Trigonal TaNbC from first principles

This crystal was modelled from TaNbN (P31m; itself made from Ta2N by substitution) by replacing N by C.

We optimised the atoms and lattice with plane-wave r2SCAN in VASP, keeping the symmetry. For comparison we relaxed it with the machine-learned potential PET-MAD-S 1.6.

Computing times, on virtual CPUs of a shared server
Method | k-points | One run
r2SCAN (VASP) | 7×7×6 | not given
r2SCAN (GPAW) | 7×7×6 | 6.2 min on 4 CPUs
LAK (VASP) | 7×7×6 | not given
PET-MAD-S 1.6 | n/a | under 1 s on 1 CPU
One run is the wall time to compute the 9-atom cell from scratch, at fixed geometry with those k-points, plus any analysis of its bands, orbitals and charges, which differs between methods.

The density of states is a broadened average over interpolated bands, and can be 20% or more from the value at the Fermi level itself. The formation energy's elemental references include diamond-cubic C.

{"space_group": "P31m (No. 157)", "abc_angstrom": [5.42, 5.42, 4.929], "angles": [90, 90, 120], "sites": [["C", "2b", 0.3333, 0.6667, 0.5022], ["C", "1a", 0, 0, 0.9978], ["Nb", "3c", 0, 0.6618, 0.2476], ["Ta", "3c", 0, 0.3378, 0.7517]]}

Property | Method and value
Formation energy (eV/atom) | r2SCAN gives −0.640, PET-MAD-S 1.6 gives −0.659
Volume per atom (Å³) | r2SCAN gives 13.93, PET-MAD-S 1.6 gives 13.87
Bulk modulus (GPa) | PET-MAD-S 1.6 gives 240
Density of states within 0.4 eV of E_F (states/eV per atom) | r2SCAN gives 0.39

It has no band gap in r2SCAN, and the states at the Fermi level are mainly Nb d and Ta d.

At 0 K, PET-MAD-S 1.6 finds no imaginary vibration in a supercell of 72 atoms.